Crystal record: InGa4Sb5 (I-4)

This crystal was modelled from InGa4As5 (I-4; itself made from GaAs by substitution) by replacing As by Sb.

VASP relaxed the cell in PBEsol, with PBE PAW potentials (Ga_d, In_d, Sb), a 520 eV cutoff, Gaussian smearing of 0.02 eV. That geometry also served for the hybrid PBEsol0 (VASP). A copy was also relaxed with the machine-learned potential MACE-MPA-0.

Computing times, on virtual CPUs of a shared server
Method | k-points | One run
PBEsol (VASP) | 5×5×5 | not given
r2SCAN (GPAW) | 5×5×5 | 13 min on 8 CPUs
PBEsol0 (VASP) | 3×3×3 | not given
MACE-MPA-0 | n/a | under 1 s on 1 CPU
One run is the wall time to compute the 10-atom cell from scratch, at fixed geometry with those k-points, plus any analysis of its bands, orbitals and charges, which differs between methods.

Property | Method and value
Band gap (eV) | PBEsol gives 0.00, PBEsol0 gives 1.27
Formation energy (eV/atom) | PBEsol gives −0.108, MACE-MPA-0 gives −0.150
Volume per atom (Å³) | PBEsol gives 29.72, MACE-MPA-0 gives 30.98
Bulk modulus (GPa) | PBEsol gives 49, MACE-MPA-0 gives 47

It has no band gap in PBEsol.

At 0 K, PBEsol finds no imaginary vibration at the zone centre.

The crystal is tetragonal (I-4). Its primitive cell in POSCAR format:
InGa4Sb5
1.0
-4.8965 4.8965 3.0991
4.8965 -4.8965 3.0991
4.8965 4.8965 -3.0991
Ga Sb In
4 5 1
Direct
0.9005 0.697 0.5964
0.6959 0.0995 0.7964
0.303 0.8995 0.2036
0.1005 0.3041 0.4036
0.75 0.25 0.5
0.5566 0.6597 0.6874
0.3403 0.0277 0.8969
0.1308 0.4434 0.1031
0.9723 0.8692 0.3126
0.5 0.5 0